Relaxed structures: MnPt9Sn2

One point defect at a time was put into MnPt9Sn2: Sn vacancy; Pt vacancy (site 1 of 4). The perfect cell has 24 atoms. Its lattice was held, and the atoms relaxed.

MnPt9Sn2 (P4/mmm), spin-polarized, relaxed in r2SCAN:
{"group": "P4/mmm", "cell": {"a": 3.984, "c": 11.997}, "sites": [["Mn", "1a", 0, 0, 0], ["Pt", "1c", 0.5, 0.5, 0], ["Pt", "2e", 0, 0.5, 0.5], ["Pt", "2h", 0.5, 0.5, 0.3315], ["Pt", "4i", 0, 0.5, 0.1598], ["Sn", "2g", 0, 0, 0.3271]]}

MnPt9Sn2 (P4/mmm), spin-polarized, relaxed in PBEsol:
{"group": "P4/mmm", "cell": {"a": 3.956, "c": 11.936}, "sites": [["Mn", "1a", 0, 0, 0], ["Pt", "1c", 0.5, 0.5, 0], ["Pt", "2e", 0, 0.5, 0.5], ["Pt", "2h", 0.5, 0.5, 0.3309], ["Pt", "4i", 0, 0.5, 0.1584], ["Sn", "2g", 0, 0, 0.3268]]}

A neutral Sn vacancy in MnPt9Sn2 (P4/mmm), 24-atom cell, spin-polarized, relaxed in r2SCAN:
{"group": "I4mm", "cell": {"a": 5.634, "c": 23.994}, "sites": [["Mn", "2a", 0, 0, 0.002], ["Mn", "2a", 0, 0, 0.503], ["Pt", "4b", 0, 0.5, 0.0016], ["Pt", "4b", 0, 0.5, 0.1654], ["Pt", "4b", 0, 0.5, 0.3336], ["Pt", "8c", 0.2459, 0.2459, 0.083], ["Pt", "8c", 0.2468, 0.2468, 0.2467], ["Pt", "8c", 0.2492, 0.2492, 0.9204], ["Sn", "2a", 0, 0, 0.334], ["Sn", "2a", 0, 0, 0.664], ["Sn", "2a", 0, 0, 0.8316]]}

A neutral Sn vacancy in MnPt9Sn2 (P4/mmm), 24-atom cell, spin-polarized, relaxed in PBEsol:
{"group": "I4mm", "cell": {"a": 5.595, "c": 23.872}, "sites": [["Mn", "2a", 0, 0, 0.0024], ["Mn", "2a", 0, 0, 0.5029], ["Pt", "4b", 0, 0.5, 0.0017], ["Pt", "4b", 0, 0.5, 0.1649], ["Pt", "4b", 0, 0.5, 0.3341], ["Pt", "8c", 0.2459, 0.2459, 0.0822], ["Pt", "8c", 0.2462, 0.2462, 0.2466], ["Pt", "8c", 0.249, 0.249, 0.9213], ["Sn", "2a", 0, 0, 0.3343], ["Sn", "2a", 0, 0, 0.6639], ["Sn", "2a", 0, 0, 0.8313]]}

A neutral Pt vacancy (site 1 of 4) in MnPt9Sn2 (P4/mmm), 24-atom cell, spin-polarized, relaxed in r2SCAN:
{"group": "I4/mmm", "cell": {"a": 5.634, "c": 23.994}, "sites": [["Mn", "4c", 0, 0.5, 0], ["Pt", "2b", 0, 0, 0.5], ["Pt", "4e", 0, 0, 0.1643], ["Pt", "4e", 0, 0, 0.3332], ["Pt", "8f", 0.25, 0.25, 0.25], ["Pt", "16m", 0.2464, 0.2464, 0.0782], ["Sn", "8g", 0, 0.5, 0.1626]]}

A neutral Pt vacancy (site 1 of 4) in MnPt9Sn2 (P4/mmm), 24-atom cell, spin-polarized, relaxed in PBEsol:
{"group": "I4/mmm", "cell": {"a": 5.595, "c": 23.872}, "sites": [["Mn", "4c", 0, 0.5, 0], ["Pt", "2b", 0, 0, 0.5], ["Pt", "4e", 0, 0, 0.1633], ["Pt", "4e", 0, 0, 0.3342], ["Pt", "8f", 0.25, 0.25, 0.25], ["Pt", "16m", 0.2461, 0.2461, 0.0768], ["Sn", "8g", 0, 0.5, 0.1623]]}
